Relaxed structures: MgGeO3

In MgGeO3, a fraction x of the Mg atoms was replaced by Zn. Every composition used one cell of 20 atoms with 4 of these sites, and the atoms and the lattice relaxed.

Mg3ZnGe4O12 (C2), relaxed in PBE (VASP):
{"group": "C2", "cell": {"a": 9.747, "b": 9.079, "c": 5.232, "beta": 101.0}, "sites": [["Ge", "4c", 0.1993, 0.5949, 0.039], ["Ge", "4c", 0.2002, 0.4059, 0.5403], ["Mg", "2a", 0, 0.2691, 0], ["Mg", "2a", 0, 0.9068, 0], ["Mg", "2b", 0, 0.7303, 0.5], ["O", "4c", 0.1156, 0.9065, 0.3793], ["O", "4c", 0.1158, 0.7423, 0.8675], ["O", "4c", 0.1161, 0.0902, 0.8872], ["O", "4c", 0.1173, 0.259, 0.3646], ["O", "4c", 0.1387, 0.4301, 0.8475], ["O", "4c", 0.1405, 0.5705, 0.3488], ["Zn", "2b", 0, 0.095, 0.5]]}

MgZnGe2O6 (C2/c), relaxed in PBE (VASP):
{"group": "C2/c", "cell": {"a": 9.896, "b": 9.201, "c": 5.273, "beta": 103.99}, "sites": [["Ge", "8f", 0.2007, 0.4079, 0.7734], ["Mg", "4e", 0, 0.0947, 0.75], ["O", "8f", 0.1153, 0.0859, 0.1335], ["O", "8f", 0.1165, 0.2548, 0.615], ["O", "8f", 0.1416, 0.4349, 0.0699], ["Zn", "4e", 0, 0.2606, 0.25]]}

MgZn3Ge4O12 (C2), relaxed in PBE (VASP):
{"group": "C2", "cell": {"a": 10.109, "b": 9.406, "c": 5.439, "beta": 108.8}, "sites": [["Ge", "4c", 0.1983, 0.4119, 0.9975], ["Ge", "4c", 0.1984, 0.5889, 0.4972], ["Mg", "2b", 0, 0.9003, 0.5], ["O", "4c", 0.1152, 0.081, 0.3895], ["O", "4c", 0.1166, 0.9145, 0.8848], ["O", "4c", 0.1174, 0.7487, 0.3641], ["O", "4c", 0.1181, 0.252, 0.8598], ["O", "4c", 0.138, 0.4479, 0.2664], ["O", "4c", 0.1395, 0.5532, 0.7677], ["Zn", "2a", 0, 0.102, 0], ["Zn", "2a", 0, 0.7624, 0], ["Zn", "2b", 0, 0.2391, 0.5]]}
